Crystal record: ZnTl2Se4 (P-42m)

ZnTl2Se4 was modelled from ZnIn2Se4 (P-42m) by replacing In by Tl.

Method
We optimised the atoms and lattice with plane-wave r2SCAN in our DFT code, keeping the symmetry. For comparison we relaxed it with the hybrid HSE06 (VASP) and PBEsol (our DFT code).

Computing times, on virtual CPUs of a shared AMD EPYC server
Method | k-points | One run
r2SCAN (our DFT code) | 4×4×4 | 40 s on 1 CPU
PBEsol (our DFT code) | 4×4×4 | 22 s on 1 CPU
mBJ (VASP) | 4×4×4 | not given
TASK (VASP) | 4×4×4 | not given
HSE06 (VASP) | 3×3×3 | not given
One run is the wall time to compute the 7-atom cell from scratch, at fixed geometry with those k-points, plus any analysis of its bands, orbitals and charges, which differs between methods. Semilocal runs correct the energies, forces and stresses of HSE06 (VASP) for a coarse k-mesh, and a single run's time leaves them out.

Spin-orbit coupling is left out of the properties listed below, though the crystal holds Tl. For the thermal conductivity, force constants were fitted to randomly displaced supercells, with k-meshes of their own, for the phonons' Boltzmann equation with three-phonon, four-phonon and isotope scattering. The crystal is perfect, ordered and at its 0 K volume, and conduction and scattering by electrons are left out. With r2SCAN or PBEsol, half of about 90 measured crystals came within a fifth and nine in ten within a factor of 2, not counting the softest and most anharmonic, for which no value is given. A learned potential lacks long-range dipole forces, and is typically 10 to 25% from DFT. The HSE06 k-mesh is coarse, which can put its gap about 0.05 eV off.

Structure
The crystal is tetragonal (P-42m). Its primitive cell in extended XYZ format, in Å:
7
Lattice="5.9265 0 0 0 5.9265 0 0 0 5.6931" pbc="T T T"
Zn 0 0 0
Se 4.387 1.539 1.176
Se 1.539 1.539 4.517
Se 1.539 4.387 1.176
Se 4.387 4.387 4.517
Tl 0 2.963 2.847
Tl 2.963 0 2.847

Properties
Property | Method and value
Band gap (eV) | r2SCAN gives 0.39, HSE06 gives 0.87, PBEsol gives 0.05
Formation energy (eV/atom) | r2SCAN gives −0.416, HSE06 gives −0.407, PBEsol gives −0.289
Volume per atom (Å³) | r2SCAN gives 28.57, HSE06 gives 28.63, PBEsol gives 27.55
Mean lattice thermal conductivity at 300 K (W/(m K)) | r2SCAN gives 2.96

In r2SCAN the gap is direct; the valence edge is mainly Se p; the conduction edge is mainly Se p and Tl s.

Stability
At 0 K, r2SCAN finds no imaginary vibration at the zone centre.